Computed properties of RbK2Cl3 (Immm)

The starting structure is that of KCl (Fm-3m), with 1/3 of the K replaced by Rb in one ordered arrangement.

Method
We optimised the atoms and lattice with plane-wave r2SCAN in VASP, keeping the symmetry. For comparison we relaxed it with PBEsol (VASP) and the machine-learned potential PET-MAD-S 1.6.

Computing times, on virtual CPUs of a shared Intel Xeon server
Method | k-points | One run
r2SCAN (VASP) | 6×6×6 | not given
r2SCAN (GPAW) | 6×6×6 | 2.4 min on 8 CPUs
PBEsol (VASP) | 6×6×6 | not given
TPSS (VASP) | 6×6×6 | not given
PET-MAD-S 1.6 | n/a | under 1 s on 1 CPU
One run is the wall time to compute the 6-atom cell from scratch, at fixed geometry with those k-points, plus any analysis of its bands, orbitals and charges, which differs between methods.

Structure
The crystal is orthorhombic (Immm). Its primitive cell in extended XYZ format, in Å:
6
Lattice="-4.5167 0 0 0 6.4173 0 2.2583 -3.2087 -6.7946" pbc="T T T"
Cl 0 3.209 0
Cl -2.258 0 -2.37
Cl 0 3.209 -4.425
K -2.258 3.209 -2.255
K 0 0 -4.54
Rb 0 0 0

K has 6 Cl at 3.13 to 3.21 Å; Rb has 6 Cl at 3.21 to 3.27 Å.

Properties
Property | r2SCAN | PBEsol | PET-MAD-S 1.6
Formation energy (eV/atom) | −2.216 | −1.978 | −2.250
Mean static permittivity | n/a | 5.4 | n/a
Bulk modulus (GPa) | n/a | 18 | 18
Mean electronic permittivity | n/a | 2.39 | n/a
Shear modulus (GPa) | n/a | 9 | 11

Stability
At 0 K, PBEsol finds no imaginary vibration at the zone centre.